Relaxed structures: Ga3AlAs4

Biaxial strain was applied to Ga3AlAs4 in the (001) plane. Positive strain is tensile. Indices refer to the conventional cell of the ordered crystal (Pm). On the hexagonal axes of the simpler crystal in which Al and Ga aren't told apart, (001) is of the type {0001}. The atoms and the rest of the lattice relaxed, so that the only stress is the imposed one.

Ga3AlAs4 (Pm), relaxed in PBEsol (GPAW):
{"group": "Pm", "cell": {"a": 6.94, "b": 4.015, "c": 13.206, "beta": 90.0}, "sites": [["Al", "1a", 0.3333, 0, 0.4994], ["Al", "1a", 0.6674, 0, 0.2498], ["As", "1a", 0.3326, 0, 0.6864], ["As", "1a", 0.3339, 0, 0.1873], ["As", "1a", 0.6666, 0, 0.4367], ["As", "1a", 0.6669, 0, 0.937], ["As", "1b", 0.1671, 0.5, 0.9372], ["As", "1b", 0.1676, 0.5, 0.4372], ["As", "1b", 0.8322, 0.5, 0.1872], ["As", "1b", 0.833, 0.5, 0.6872], ["Ga", "1a", 0.3333, 0, 0.0003], ["Ga", "1a", 0.6661, 0, 0.75], ["Ga", "1b", 0.1661, 0.5, 0.2499], ["Ga", "1b", 0.1667, 0.5, 0.7502], ["Ga", "1b", 0.8336, 0.5, 0], ["Ga", "1b", 0.8336, 0.5, 0.5001]]}

Ga3AlAs4 (Pm), -2% biaxial strain in the (001) plane, relaxed in PBEsol (GPAW):
{"group": "Pm", "cell": {"a": 6.801, "b": 3.935, "c": 13.328, "beta": 90.0}, "sites": [["Al", "1a", 0.3331, 0, 0.5007], ["Al", "1a", 0.6676, 0, 0.2511], ["As", "1a", 0.3325, 0, 0.6855], ["As", "1a", 0.3343, 0, 0.1862], ["As", "1a", 0.6664, 0, 0.4357], ["As", "1a", 0.6668, 0, 0.9359], ["As", "1b", 0.1671, 0.5, 0.9362], ["As", "1b", 0.1679, 0.5, 0.4358], ["As", "1b", 0.8318, 0.5, 0.1859], ["As", "1b", 0.8331, 0.5, 0.6861], ["Ga", "1a", 0.3333, 0, 0.0014], ["Ga", "1a", 0.6661, 0, 0.7511], ["Ga", "1b", 0.166, 0.5, 0.2507], ["Ga", "1b", 0.1667, 0.5, 0.7514], ["Ga", "1b", 0.8335, 0.5, 0.001], ["Ga", "1b", 0.8339, 0.5, 0.5012]]}

Ga3AlAs4 (Pm), -1% biaxial strain in the (001) plane, relaxed in PBEsol (GPAW):
{"group": "Pm", "cell": {"a": 6.87, "b": 3.975, "c": 13.266, "beta": 90.0}, "sites": [["Al", "1a", 0.3332, 0, 0.5001], ["Al", "1a", 0.6675, 0, 0.2505], ["As", "1a", 0.3326, 0, 0.6859], ["As", "1a", 0.3341, 0, 0.1868], ["As", "1a", 0.6665, 0, 0.4362], ["As", "1a", 0.6668, 0, 0.9365], ["As", "1b", 0.1671, 0.5, 0.9367], ["As", "1b", 0.1677, 0.5, 0.4365], ["As", "1b", 0.832, 0.5, 0.1866], ["As", "1b", 0.8331, 0.5, 0.6867], ["Ga", "1a", 0.3333, 0, 0.0008], ["Ga", "1a", 0.6661, 0, 0.7505], ["Ga", "1b", 0.1661, 0.5, 0.2503], ["Ga", "1b", 0.1667, 0.5, 0.7508], ["Ga", "1b", 0.8335, 0.5, 0.0005], ["Ga", "1b", 0.8337, 0.5, 0.5006]]}

Ga3AlAs4 (Pm), +1% biaxial strain in the (001) plane, relaxed in PBEsol (GPAW):
{"group": "Pm", "cell": {"a": 7.009, "b": 4.055, "c": 13.149, "beta": 90.0}, "sites": [["Al", "1a", 0.3334, 0, 0.4988], ["Al", "1a", 0.6673, 0, 0.2493], ["As", "1a", 0.3326, 0, 0.6868], ["As", "1a", 0.3337, 0, 0.1879], ["As", "1a", 0.6667, 0, 0.4371], ["As", "1a", 0.6669, 0, 0.9376], ["As", "1b", 0.1671, 0.5, 0.9377], ["As", "1b", 0.1675, 0.5, 0.4378], ["As", "1b", 0.8323, 0.5, 0.1878], ["As", "1b", 0.833, 0.5, 0.6877], ["Ga", "1a", 0.3333, 0, 0.9998], ["Ga", "1a", 0.6661, 0, 0.7494], ["Ga", "1b", 0.1661, 0.5, 0.2495], ["Ga", "1b", 0.1668, 0.5, 0.7496], ["Ga", "1b", 0.8335, 0.5, 0.4996], ["Ga", "1b", 0.8336, 0.5, 0.9996]]}

Ga3AlAs4 (Pm), +2% biaxial strain in the (001) plane, relaxed in PBEsol (GPAW):
{"group": "Pm", "cell": {"a": 7.078, "b": 4.096, "c": 13.096, "beta": 90.0}, "sites": [["Al", "1a", 0.3335, 0, 0.4983], ["Al", "1a", 0.6673, 0, 0.2487], ["As", "1a", 0.3327, 0, 0.6872], ["As", "1a", 0.3336, 0, 0.1884], ["As", "1a", 0.6667, 0, 0.4375], ["As", "1a", 0.6669, 0, 0.938], ["As", "1b", 0.1671, 0.5, 0.9381], ["As", "1b", 0.1674, 0.5, 0.4384], ["As", "1b", 0.8324, 0.5, 0.1884], ["As", "1b", 0.833, 0.5, 0.6881], ["Ga", "1a", 0.3333, 0, 0.9993], ["Ga", "1a", 0.666, 0, 0.7489], ["Ga", "1b", 0.1662, 0.5, 0.2492], ["Ga", "1b", 0.1668, 0.5, 0.7491], ["Ga", "1b", 0.8334, 0.5, 0.4991], ["Ga", "1b", 0.8337, 0.5, 0.9992]]}

Ga3AlAs4 (Pm), +2% biaxial strain in the (001) plane, other dimensions held, relaxed in PBEsol (GPAW):
{"group": "Pm", "cell": {"a": 7.078, "b": 4.096, "c": 13.206, "beta": 90.0}, "sites": [["Al", "1a", 0.3334, 0, 0.4987], ["Al", "1a", 0.6673, 0, 0.2491], ["As", "1a", 0.3327, 0, 0.687], ["As", "1a", 0.3337, 0, 0.188], ["As", "1a", 0.6666, 0, 0.4372], ["As", "1a", 0.6669, 0, 0.9377], ["As", "1b", 0.1671, 0.5, 0.9378], ["As", "1b", 0.1674, 0.5, 0.4381], ["As", "1b", 0.8324, 0.5, 0.1881], ["As", "1b", 0.833, 0.5, 0.6878], ["Ga", "1a", 0.3333, 0, 0.9996], ["Ga", "1a", 0.6661, 0, 0.7492], ["Ga", "1b", 0.1662, 0.5, 0.2494], ["Ga", "1b", 0.1668, 0.5, 0.7494], ["Ga", "1b", 0.8335, 0.5, 0.4994], ["Ga", "1b", 0.8337, 0.5, 0.9995]]}
